Relaxed structures: MgZn7O8

A uniaxial stress strained MgZn7O8 along [001]. Positive strain is tensile. Indices refer to the conventional cell of the ordered crystal (Pm). On the hexagonal axes of the simpler crystal in which Mg and Zn aren't told apart, [001] is of the type <10-10>. The atoms and the rest of the lattice relaxed, so that the only stress is the imposed one.

MgZn7O8 (Pm), relaxed in PBE:
{"group": "Pm", "cell": {"a": 5.278, "b": 3.286, "c": 11.357, "beta": 90.0}, "sites": [["Mg", "1b", 0.0002, 0.5, 0.8345], ["O", "1a", 0.3796, 0, 0.0831], ["O", "1a", 0.3799, 0, 0.5837], ["O", "1a", 0.8794, 0, 0.4165], ["O", "1a", 0.8833, 0, 0.9153], ["O", "1b", 0.3791, 0.5, 0.8336], ["O", "1b", 0.3794, 0.5, 0.3334], ["O", "1b", 0.8794, 0.5, 0.1663], ["O", "1b", 0.882, 0.5, 0.668], ["Zn", "1a", 0.4991, 0, 0.4167], ["Zn", "1a", 0.5038, 0, 0.9165], ["Zn", "1a", 0.9985, 0, 0.0827], ["Zn", "1a", 0.9986, 0, 0.5833], ["Zn", "1b", 0.499, 0.5, 0.1665], ["Zn", "1b", 0.5018, 0.5, 0.6667], ["Zn", "1b", 0.9993, 0.5, 0.3332]]}

MgZn7O8 (Pm), -0.5% uniaxial strain along [001], relaxed in PBE:
{"group": "Pm", "cell": {"a": 5.285, "b": 3.293, "c": 11.3, "beta": 90.0}, "sites": [["Mg", "1b", 0.0005, 0.5, 0.1654], ["O", "1a", 0.3793, 0, 0.9165], ["O", "1a", 0.3795, 0, 0.4159], ["O", "1a", 0.8791, 0, 0.5839], ["O", "1a", 0.883, 0, 0.0851], ["O", "1b", 0.3787, 0.5, 0.166], ["O", "1b", 0.3791, 0.5, 0.6662], ["O", "1b", 0.8791, 0.5, 0.8341], ["O", "1b", 0.8816, 0.5, 0.3323], ["Zn", "1a", 0.4995, 0, 0.5835], ["Zn", "1a", 0.5042, 0, 0.0837], ["Zn", "1a", 0.9988, 0, 0.9171], ["Zn", "1a", 0.9989, 0, 0.4165], ["Zn", "1b", 0.4993, 0.5, 0.8337], ["Zn", "1b", 0.5021, 0.5, 0.3335], ["Zn", "1b", 0.9996, 0.5, 0.6666]]}

MgZn7O8 (Pm), -1% uniaxial strain along [001], relaxed in PBE:
{"group": "Pm", "cell": {"a": 5.291, "b": 3.3, "c": 11.243, "beta": 90.0}, "sites": [["Mg", "1b", 0.0008, 0.5, 0.1652], ["O", "1a", 0.379, 0, 0.9161], ["O", "1a", 0.3792, 0, 0.4155], ["O", "1a", 0.8788, 0, 0.5843], ["O", "1a", 0.8827, 0, 0.0854], ["O", "1b", 0.3784, 0.5, 0.1656], ["O", "1b", 0.3788, 0.5, 0.6658], ["O", "1b", 0.8788, 0.5, 0.8345], ["O", "1b", 0.8813, 0.5, 0.3327], ["Zn", "1a", 0.4998, 0, 0.5837], ["Zn", "1a", 0.5045, 0, 0.084], ["Zn", "1a", 0.9992, 0, 0.9169], ["Zn", "1a", 0.9992, 0, 0.4164], ["Zn", "1b", 0.4996, 0.5, 0.8339], ["Zn", "1b", 0.5025, 0.5, 0.3337], ["Zn", "1b", 0, 0.5, 0.6664]]}

MgZn7O8 (Pm), -1.5% uniaxial strain along [001], relaxed in PBE:
{"group": "Pm", "cell": {"a": 5.298, "b": 3.307, "c": 11.186, "beta": 90.01}, "sites": [["Mg", "1b", 0.001, 0.5, 0.1651], ["O", "1a", 0.3787, 0, 0.9157], ["O", "1a", 0.3789, 0, 0.4151], ["O", "1a", 0.8784, 0, 0.5847], ["O", "1a", 0.8824, 0, 0.0859], ["O", "1b", 0.3781, 0.5, 0.1652], ["O", "1b", 0.3784, 0.5, 0.6654], ["O", "1b", 0.8785, 0.5, 0.8349], ["O", "1b", 0.881, 0.5, 0.3331], ["Zn", "1a", 0.5001, 0, 0.5838], ["Zn", "1a", 0.5048, 0, 0.0842], ["Zn", "1a", 0.9995, 0, 0.9167], ["Zn", "1a", 0.9995, 0, 0.4162], ["Zn", "1b", 0.0003, 0.5, 0.6662], ["Zn", "1b", 0.5, 0.5, 0.8341], ["Zn", "1b", 0.5028, 0.5, 0.3338]]}

MgZn7O8 (Pm), -1.5% uniaxial strain along [001], other dimensions held, relaxed in PBE:
{"group": "Pm", "cell": {"a": 5.278, "b": 3.286, "c": 11.186, "beta": 90.0}, "sites": [["Mg", "1b", 0.001, 0.5, 0.8348], ["O", "1a", 0.3787, 0, 0.0839], ["O", "1a", 0.3789, 0, 0.5846], ["O", "1a", 0.8785, 0, 0.4157], ["O", "1a", 0.8825, 0, 0.9144], ["O", "1b", 0.3779, 0.5, 0.8345], ["O", "1b", 0.3785, 0.5, 0.3343], ["O", "1b", 0.8785, 0.5, 0.1655], ["O", "1b", 0.8811, 0.5, 0.6673], ["Zn", "1a", 0.5001, 0, 0.4163], ["Zn", "1a", 0.5048, 0, 0.9159], ["Zn", "1a", 0.9995, 0, 0.0831], ["Zn", "1a", 0.9995, 0, 0.5837], ["Zn", "1b", 0.0003, 0.5, 0.3337], ["Zn", "1b", 0.4999, 0.5, 0.1661], ["Zn", "1b", 0.5027, 0.5, 0.6663]]}
